Relaxed structures: GaAl3PAs3

In GaAl3PAs3, every Al atom was replaced by B or In. Each began in the structure of GaAl3PAs3, and the atoms and the lattice relaxed within its symmetry.

GaAl3PAs3 (Cm), relaxed in HSE06 (our DFT code):
{"group": "Cm", "cell": {"a": 13.201, "b": 3.982, "c": 6.894, "beta": 100.07}, "sites": [["Al", "2a", 0.0016, 0.5, 0.5001], ["Al", "2a", 0.2524, 0, 0.7581], ["Al", "2a", 0.4951, 0.5, 0.9987], ["As", "2a", 0.0615, 0.5, 0.1845], ["As", "2a", 0.0635, 0, 0.6905], ["As", "2a", 0.3129, 0, 0.4383], ["Ga", "2a", 0.251, 0.5, 0.2433], ["P", "2a", 0.3121, 0.5, 0.9365]]}

GaAl3PAs3 (Cm), relaxed in SCAN+rVV10 (VASP):
{"group": "Cm", "cell": {"a": 13.149, "b": 3.967, "c": 6.87, "beta": 100.06}, "sites": [["Al", "2a", 0.0017, 0.5, 0.5003], ["Al", "2a", 0.2521, 0, 0.7578], ["Al", "2a", 0.495, 0.5, 0.9991], ["As", "2a", 0.0617, 0.5, 0.1848], ["As", "2a", 0.0633, 0, 0.6909], ["As", "2a", 0.3129, 0, 0.4381], ["Ga", "2a", 0.2513, 0.5, 0.243], ["P", "2a", 0.3119, 0.5, 0.9358]]}

GaB3PAs3 (Cm), relaxed in PBEsol (our DFT code):
{"group": "Cm", "cell": {"a": 11.556, "b": 3.454, "c": 6.096, "beta": 99.77}, "sites": [["As", "2a", 0.0404, 0.5, 0.1778], ["As", "2a", 0.0696, 0, 0.6914], ["As", "2a", 0.3254, 0, 0.4748], ["B", "2a", 0.0054, 0.5, 0.5098], ["B", "2a", 0.2554, 0, 0.7604], ["B", "2a", 0.4885, 0.5, 0.9859], ["Ga", "2a", 0.249, 0.5, 0.2394], ["P", "2a", 0.3162, 0.5, 0.9105]]}

GaB3PAs3 (Cm), relaxed in r2SCAN (our DFT code):
{"group": "Cm", "cell": {"a": 11.598, "b": 3.47, "c": 6.118, "beta": 99.8}, "sites": [["As", "2a", 0.0413, 0.5, 0.1782], ["As", "2a", 0.0693, 0, 0.6911], ["As", "2a", 0.3249, 0, 0.4733], ["B", "2a", 0.0049, 0.5, 0.5095], ["B", "2a", 0.2556, 0, 0.7594], ["B", "2a", 0.4885, 0.5, 0.9867], ["Ga", "2a", 0.2492, 0.5, 0.2402], ["P", "2a", 0.3162, 0.5, 0.9117]]}

GaB3PAs3 (Cm), relaxed in SCAN+rVV10 (VASP):
{"group": "Cm", "cell": {"a": 11.561, "b": 3.457, "c": 6.097, "beta": 99.79}, "sites": [["As", "2a", 0.0411, 0.5, 0.1781], ["As", "2a", 0.0694, 0, 0.6912], ["As", "2a", 0.3248, 0, 0.4734], ["B", "2a", 0.005, 0.5, 0.5094], ["B", "2a", 0.2556, 0, 0.7602], ["B", "2a", 0.4885, 0.5, 0.9864], ["Ga", "2a", 0.2491, 0.5, 0.2397], ["P", "2a", 0.3166, 0.5, 0.9115]]}

GaIn3PAs3 (Cm), relaxed in SCAN+rVV10 (VASP):
{"group": "Cm", "cell": {"a": 13.881, "b": 4.183, "c": 7.239, "beta": 99.89}, "sites": [["As", "2a", 0.1933, 0.5, 0.5828], ["As", "2a", 0.4276, 0, 0.808], ["As", "2a", 0.4393, 0.5, 0.3068], ["Ga", "2a", 0.2481, 0, 0.7616], ["In", "2a", 0.0018, 0.5, 0.5015], ["In", "2a", 0.0031, 0, 0.9898], ["In", "2a", 0.2481, 0.5, 0.2474], ["P", "2a", 0.1888, 0, 0.052]]}
